Tetragonal Sc2Ir from first principles

This crystal was built from Zr2Ir (I4/mmm) by replacing Zr by Sc.

Structure relaxed by r2SCAN in a DFT program. Relaxed separately: the hybrid HSE06.

Computing times, on virtual CPUs of a shared AMD EPYC server
Method | k-points | One run
r2SCAN | 11×11×11 | 29 s on 1 CPU
r2SCAN+D3(BJ)+SOC | 11×11×11 | 46 s on 1 CPU
HSE06 | 9×9×9 | 26 s on 4 CPUs
One run is the wall time to compute the 3-atom cell from scratch, at fixed geometry with those k-points, plus any analysis of its bands, orbitals and charges, which differs between methods.

The cell's proportions changed by 27% as it relaxed. The plasma energy is the unscreened one, from the bands' slopes on the Fermi surface, which was sampled on a fine grid of its own, and not on the k-mesh. It is not the plasmon's energy, which is shifted by transitions between bands. Among metals that have been measured, Drude fits to optical data mostly come within 10% of such values for simple and noble metals. They are up to about 40% lower for transition metals and their compounds, and lower still for strongly correlated ones. The mean over directions is a root mean square, and can be far from the value in any one direction: here the values in the basal plane and along c differ by a factor of up to 1.8. Spin-orbit coupling can matter with Ir: in tests on metals with 5d elements, it lowered the plasma energy by 5% typically and 17% at most. The resistivity is only the part that phonons cause in a perfect, ordered crystal, by the Boltzmann equation with harmonic phonons and no thermal expansion. In tests, half of 74 compounds measured 1.1 to 2 times r2SCAN's value, or 1.2 to 2.1 times PBEsol's, in part from their defects. A quarter measured more, carbides often several times as much, and a few about a third less than was computed. Spin-orbit coupling is left out, and can matter with Ir: in tests with Ta, W, Re, Ir and Pt, leaving it out put the resistivity 4 to 36% low. The mean over directions is the inverse of the mean conductivity, and is near a polycrystal's value. HSE06 tends to make a metal's bands too wide and its moments too large, so a GGA is often nearer to measurement.

The crystal is tetragonal (I4/mmm). Its primitive cell in JSON:
{"lattice_angstrom": [[0.0, -3.1204, 0.0], [-3.1204, 0.0, 0.0], [1.5602, -1.5602, -6.1965]], "species": ["Sc", "Sc", "Ir"], "fractional": [[0.3654, 0.6346, 0.2692], [0.6346, 0.3654, 0.7308], [0.0, 0.0, 0.0]]}

At 0 K, r2SCAN finds no imaginary vibration in a supercell of 192 atoms.

Formation energy (eV/atom): r2SCAN gives −0.761, HSE06 gives −0.831
Volume per atom (Å³): r2SCAN gives 20.11, HSE06 gives 20.13
Resistivity from phonons at 300 K (mean over directions), in μΩ cm: r2SCAN gives 36.5
Drude plasma energy (mean over directions), in eV: r2SCAN gives 3.97

It has no band gap in r2SCAN, and the states at the Fermi level are mainly Sc d. It has none in HSE06 either. The machine-learned potential PET-MAD-S 1.6 has no result, as it relaxes the crystal to another structure.